Relaxed structures: TaWS3Te

In TaWS3Te, one W atom in 4 was replaced by Al or Cr. All runs used one cell of 24 atoms, in which the atoms and the lattice relaxed.

Al substituting for W in TaWS3Te (P3m1), 1 in 4, relaxed in rev-vdW-DF2 (VASP):
24
Lattice="6.7176 0 0 -3.3588 5.8352 -0.0487 0 -0.1129 12.6512" pbc="T T T"
S 1.677 3.141 1.265
S 5.035 2.899 1.492
S 0.031 5.801 1.48
S 3.322 5.801 1.48
Al 1.677 1.178 2.313
W 0.007 3.833 2.932
W 3.346 3.833 2.932
W 5.035 0.982 2.969
Te 1.677 2.492 4.651
Te -1.682 2.889 4.883
Te 0.181 5.669 4.96
Te 3.173 5.669 4.96
S 1.677 0.891 8.008
S 0.006 3.804 7.995
S 3.347 3.804 7.995
S 5.035 0.899 8.058
Ta 0.034 -0.077 9.591
Ta 3.319 -0.077 9.591
Ta 1.677 2.828 9.562
Ta -1.682 2.877 9.57
S 1.677 0.921 11.147
S 5.035 0.912 11.113
S 0.007 3.831 11.107
S 3.347 3.831 11.107

Cr substituting for W in TaWS3Te (P3m1), 1 in 4, relaxed in rev-vdW-DF2 (VASP) (doubtful):
{"group": "P3m1", "cell": {"a": 6.656, "c": 12.528}, "sites": [["Cr", "1a", 0, 0, 0.234], ["S", "1a", 0, 0, 0.6328], ["S", "1a", 0, 0, 0.8795], ["S", "1c", "2/3", "1/3", 0.1123], ["S", "3d", 0.1606, 0.3213, 0.1186], ["S", "3d", 0.5004, 0.0009, 0.6306], ["S", "3d", 0.5005, 0.001, 0.8813], ["Ta", "1c", "2/3", "1/3", 0.756], ["Ta", "3d", 0.1691, 0.3381, 0.7563], ["Te", "1c", "2/3", "1/3", 0.3849], ["Te", "3d", 0.1638, 0.3276, 0.3833], ["W", "3d", 0.5001, 0.0003, 0.23]]}
